Relaxed structures: NaCrSe2

In NaCrSe2, one Se atom in 14 was replaced by Sb, Te or I. All runs used one cell of 28 atoms, in which the atoms and the lattice relaxed.

Sb substituting for Se in NaCrSe2 (R-3m), 1 in 14, spin-polarized, relaxed in r2SCAN:
{"group": "R3", "cell": {"a": 9.957, "c": 20.645}, "sites": [["Cr", "3a", 0, 0, 0.9987], ["Cr", "9b", 0.0494, 0.2421, 0.665], ["Cr", "9b", 0.1431, 0.7142, 0.9995], ["Na", "3a", 0, 0, 0.4989], ["Na", "9b", 0.0439, 0.2369, 0.1656], ["Na", "9b", 0.1351, 0.7194, 0.5044], ["Sb", "3a", 0, 0, 0.7411], ["Se", "3a", 0, 0, 0.2657], ["Se", "9b", 0.0471, 0.2376, 0.3996], ["Se", "9b", 0.0534, 0.2387, 0.9318], ["Se", "9b", 0.1421, 0.7126, 0.7328], ["Se", "9b", 0.1459, 0.7167, 0.2664]]}

Sb substituting for Se in NaCrSe2 (R-3m), 1 in 14, spin-polarized, relaxed in PBEsol:
{"group": "R3", "cell": {"a": 9.819, "c": 20.576}, "sites": [["Cr", "3a", 0, 0, 0.9985], ["Cr", "9b", 0.0498, 0.2409, 0.6653], ["Cr", "9b", 0.1438, 0.715, 0.9992], ["Na", "3a", 0, 0, 0.4987], ["Na", "9b", 0.0432, 0.2371, 0.1654], ["Na", "9b", 0.1343, 0.7193, 0.5046], ["Sb", "3a", 0, 0, 0.7408], ["Se", "3a", 0, 0, 0.2666], ["Se", "9b", 0.0477, 0.238, 0.3981], ["Se", "9b", 0.0526, 0.2387, 0.9333], ["Se", "9b", 0.1418, 0.712, 0.7314], ["Se", "9b", 0.1466, 0.7172, 0.2679]]}

Te substituting for Se in NaCrSe2 (R-3m), 1 in 14, spin-polarized, relaxed in r2SCAN:
{"group": "R3", "cell": {"a": 10.013, "c": 20.43}, "sites": [["Cr", "3a", 0, 0, 0.9988], ["Cr", "9b", 0.0497, 0.2454, 0.6654], ["Cr", "9b", 0.1426, 0.713, 0.9994], ["Na", "3a", 0, 0, 0.4998], ["Na", "9b", 0.0453, 0.237, 0.1661], ["Na", "9b", 0.1333, 0.7184, 0.5038], ["Se", "3a", 0, 0, 0.2656], ["Se", "9b", 0.0452, 0.236, 0.3998], ["Se", "9b", 0.0513, 0.2387, 0.9314], ["Se", "9b", 0.1434, 0.7127, 0.7328], ["Se", "9b", 0.1456, 0.7163, 0.2667], ["Te", "3a", 0, 0, 0.7397]]}

Te substituting for Se in NaCrSe2 (R-3m), 1 in 14, spin-polarized, relaxed in PBEsol:
{"group": "R3", "cell": {"a": 9.888, "c": 20.36}, "sites": [["Cr", "3a", 0, 0, 0.9989], ["Cr", "9b", 0.0499, 0.2456, 0.6653], ["Cr", "9b", 0.1425, 0.7129, 0.9994], ["Na", "3a", 0, 0, 0.4997], ["Na", "9b", 0.0451, 0.237, 0.1661], ["Na", "9b", 0.1334, 0.7187, 0.5038], ["Se", "3a", 0, 0, 0.2669], ["Se", "9b", 0.0453, 0.2362, 0.3984], ["Se", "9b", 0.0516, 0.2387, 0.9328], ["Se", "9b", 0.1433, 0.7127, 0.7315], ["Se", "9b", 0.146, 0.7164, 0.2681], ["Te", "3a", 0, 0, 0.7386]]}

I substituting for Se in NaCrSe2 (R-3m), 1 in 14, spin-polarized, relaxed in r2SCAN:
{"group": "R3", "cell": {"a": 10.062, "c": 20.409}, "sites": [["Cr", "3a", 0, 0, 0.9981], ["Cr", "9b", 0.0516, 0.2521, 0.664], ["Cr", "9b", 0.1418, 0.7119, 0.9992], ["I", "3a", 0, 0, 0.7481], ["Na", "3a", 0, 0, 0.4997], ["Na", "9b", 0.0445, 0.2358, 0.1659], ["Na", "9b", 0.1263, 0.7225, 0.5042], ["Se", "3a", 0, 0, 0.2654], ["Se", "9b", 0.0437, 0.2352, 0.3997], ["Se", "9b", 0.054, 0.2375, 0.93], ["Se", "9b", 0.1436, 0.7121, 0.7327], ["Se", "9b", 0.1479, 0.7177, 0.2673]]}

I substituting for Se in NaCrSe2 (R-3m), 1 in 14, spin-polarized, relaxed in PBEsol:
{"group": "R3", "cell": {"a": 9.932, "c": 20.337}, "sites": [["Cr", "3a", 0, 0, 0.0017], ["Cr", "9b", 0.0453, 0.8084, 0.6674], ["Cr", "9b", 0.1335, 0.415, 0.0027], ["I", "3a", 0, 0, 0.255], ["Na", "3a", 0, 0, 0.5005], ["Na", "9b", 0.0557, 0.7933, 0.1624], ["Na", "9b", 0.1419, 0.4309, 0.5007], ["Se", "3a", 0, 0, 0.7333], ["Se", "9b", 0.0457, 0.81, 0.9351], ["Se", "9b", 0.051, 0.8147, 0.3982], ["Se", "9b", 0.1415, 0.4309, 0.2683], ["Se", "9b", 0.1492, 0.4293, 0.735]]}
